Computed properties of Ca3Mg6Sb2PAs3 (P31m)

Ca3Mg6Sb2PAs3 was derived from CaMg2PAs (P3m1) by replacing 66.7% of the P by Sb in an ordered pattern.

The geometry is from HSE06 (VASP, 450 eV cutoff) under symmetry constraints. Single-point runs followed with G0W0@HSE06 (VASP).

Computing times, on virtual CPUs of a shared Intel Xeon server
Method | k-points | One run
HSE06 (VASP) | 3×3×3 | not given
r2SCAN (VASP) | 4×4×4 | not given
GLLB-SC (GPAW) | 4×4×4 | 9.3 min on 2 CPUs
HLE17 (VASP) | 4×4×4 | not given
r2SCANh (VASP) | 2×2×2 | not given
G0W0@HSE06 (VASP) | 2×2×2 | not given
evGW0@r2SCAN (VASP) | 2×2×2 | not given
One run is the wall time to compute the 15-atom cell from scratch, at fixed geometry with those k-points, plus any analysis of its bands, orbitals and charges, which differs between methods. Semilocal runs correct the energies, forces and stresses of HSE06 (VASP) and r2SCANh (VASP) for a coarse k-mesh, and a single run's time leaves them out.

The G0W0@HSE06 gap is rough, as its basis and k-mesh aren't fully converged. Spin-orbit coupling is left out of the properties listed below, though the crystal holds Sb. The formation energy's elemental references include orthorhombic P.

The crystal is trigonal (P31m). Its primitive cell in POSCAR format:
Ca3Mg6Sb2PAs3
1.0
0 0 7.2454
0 7.6844 0
-6.6548 -3.8422 0
Mg P Sb Ca As
6 1 2 3 3
Direct
0.3677 0.315 0.9816
0.3677 0.685 0.6667
0.3677 0 0.3517
0.6259 0 0.6667
0.6383 0.3333 0.3333
0.6383 0.6667 0
0.2527 0 0.6667
0.2385 0.3333 0.3333
0.2385 0.6667 0
0.9885 0 0.9847
0.9885 0.318 0.6667
0.9885 0.682 0.3487
0.7422 0.3306 0.9973
0.7422 0.6694 0.6667
0.7422 0 0.3361

Method | Band gap (eV) | Formation energy (eV/atom) | Volume per atom (Å³)
HSE06 | 1.74 | −0.982 | 24.70
G0W0@HSE06 | 2.03 | n/a | n/a

In HSE06 the gap is indirect; the valence edge is mainly Sb p and As p. The self-consistent evGW0@r2SCAN in the program VASP gives a band gap of 2.08 eV. PBEsol in the program Quantum ESPRESSO disagrees on the band gap, giving 1.01 eV. Local-orbital LDA in the program SIESTA disagrees on the band gap, giving 1.16 eV.

At 0 K, the machine-learned potential PET-OMAD-S+D3(BJ) finds no imaginary vibration at the zone centre. Its HSE06 energy of mixing from CaMg2PAs and CaMg2SbAs in the P3m1 structure is +3 meV/atom.